Magnetic moments of SrNi3Cr4O12 (Im-3)

The starting structure is that of CaCu3Ti4O12 (Im-3), with Ti replaced by Cr, Ca replaced by Sr, and Cu replaced by Ni.

VASP relaxed the atoms and the lattice in PBE+U, with PBE PAW potentials (O, Cr_pv, Ni_pv, Sr_sv), a 520 eV cutoff, Gaussian smearing of 0.05 eV, U = 3.7 eV on Cr d, U = 6.2 eV on Ni d and 4×4×4 k-points along the computed cell's own vectors. r2SCAN was run once at that geometry, with no U, from the same starting spins. Its potential for Cr has the 3p shell in the core. The spins are collinear and spin–orbit coupling is left out, so no moment has an orbital part. An atom's moment is the part within a sphere round it, so the atoms' moments needn't add up to the cell's. In a test, such moments on V to Ni lay typically 0.2 to 0.4 μB from measured ordered moments. In a test, a search of spin orders like the one below ended with antiparallel spins for three in four known antiferromagnets, and with parallel ones for seven in eight ferromagnets.

Computing times, on virtual CPUs of a shared server
Method | k-points | Work | Runs | Total CPU time
PBE+U (VASP) | 4×4×4 | 1 cell of 20 atoms, relaxed | 34 | 19 h
r2SCAN (VASP) | 4×4×4 | 1 cell of 20 atoms, fixed geometry | 1 | 16 min
A total includes any relaxation, mostly from another method's geometry, and further runs for band edges, spin states, other properties or references, whose cells and meshes can differ.

In a metal, r2SCAN tends to overstate moments. The PBE+U formation energy is against the pure elements, each relaxed by the same method but with no U on Cr or Ni. It includes the fitted corrections of Wang et al. (2021) that the Materials Project uses: −0.687 eV for each O, −1.999 eV for each Cr and −2.541 eV for each Ni. In a test on known compounds, such values lay typically 0.05 eV per atom from measured enthalpies, and over 0.18 in one case of ten. It doesn't show whether the crystal is stable against other compounds.

The crystal is cubic, Im-3 (No. 204), with a = 7.406 Å. These and the sites are of the conventional cell, and the computed one has 20 atoms.

Element | Site | Position | Spin moment in PBE+U (μB) | Spin moment in r2SCAN (μB)
O | 24g | 0, 0.3036, 0.1874 | −0.13 | −0.15
Cr | 8c | 1/4, 1/4, 1/4 | 2.24 | 2.25
Ni | 6b | 0, 0, 1/2 | −1.76 | −1.69
Sr | 2a | 0, 0, 0 | 0.00 | 0.00

Net spin moment of the 20-atom cell: PBE+U gives 2.03 μB, r2SCAN gives 2.02 μB
Formation energy: PBE+U gives −1.878 eV/atom
Volume: PBE+U gives 10.15 Å³ per atom

In PBE+U the state given has antiparallel spins that don't cancel, and no gap or one of under 0.1 eV. Its spins started with sizes of 4 μB on Cr and 3 μB on Ni. The crystal was first relaxed from a start with parallel spins, and two other patterns of signs were then tried at that geometry. The lower lay 491 meV per atom of Cr or Ni below the first state, so it was relaxed in its turn and is the one given. The first had parallel spins, with a net moment of 18.43 μB for this cell. An order that wasn't tried may lie lower. The same was done from low starting moments on Ni, which ended 17 meV per atom higher, with up to 1.2 μB on Ni. The relaxation kept the symmetry of the atoms and their starting spins. Any distortions of under 0.02 Å were then averaged out.